Relaxed structures: Al3As2Sb

In Al3As2Sb, one Sb atom in 5 was replaced by S, Ge or Sn. All runs used one cell of 30 atoms, in which the atoms and the lattice relaxed.

S substituting for Sb in Al3As2Sb (I-4m2), 1 in 5, relaxed in PBE (GPAW):
{"group": "I-4", "cell": {"a": 9.208, "c": 17.662}, "sites": [["Al", "2b", 0, 0, 0.5], ["Al", "4e", 0, 0, 0.159], ["Al", "8g", 0.093, 0.3162, 0.6604], ["Al", "8g", 0.0932, 0.2965, 0.3421], ["Al", "8g", 0.1028, 0.299, 0.0014], ["As", "4f", 0, 0.5, 0.0792], ["As", "8g", 0.0959, 0.7978, 0.9196], ["As", "8g", 0.0987, 0.7979, 0.5803], ["S", "2d", 0, 0.5, 0.75], ["Sb", "8g", 0.112, 0.8011, 0.2499]]}

Ge substituting for Sb in Al3As2Sb (I-4m2), 1 in 5, relaxed in PBE (GPAW):
{"group": "I-4", "cell": {"a": 9.218, "c": 17.85}, "sites": [["Al", "2b", 0, 0, 0.5], ["Al", "4e", 0, 0, 0.1571], ["Al", "8g", 0.0934, 0.3137, 0.6616], ["Al", "8g", 0.0992, 0.299, 0.343], ["Al", "8g", 0.1015, 0.2987, 0], ["As", "4f", 0, 0.5, 0.0784], ["As", "8g", 0.098, 0.7991, 0.5795], ["As", "8g", 0.0996, 0.7979, 0.9204], ["Ge", "2d", 0, 0.5, 0.75], ["Sb", "8g", 0.104, 0.801, 0.2506]]}

Sn substituting for Sb in Al3As2Sb (I-4m2), 1 in 5, relaxed in PBE (GPAW):
{"group": "I-4", "cell": {"a": 9.267, "c": 17.935}, "sites": [["Al", "2b", 0, 0, 0.5], ["Al", "4e", 0, 0, 0.1577], ["Al", "8g", 0.0978, 0.3032, 0.6565], ["Al", "8g", 0.0993, 0.2995, 0.9996], ["Al", "8g", 0.1002, 0.3, 0.3423], ["As", "4f", 0, 0.5, 0.0788], ["As", "8g", 0.1009, 0.8009, 0.5782], ["As", "8g", 0.1011, 0.8009, 0.9214], ["Sb", "8g", 0.1017, 0.8009, 0.2506], ["Sn", "2d", 0, 0.5, 0.75]]}
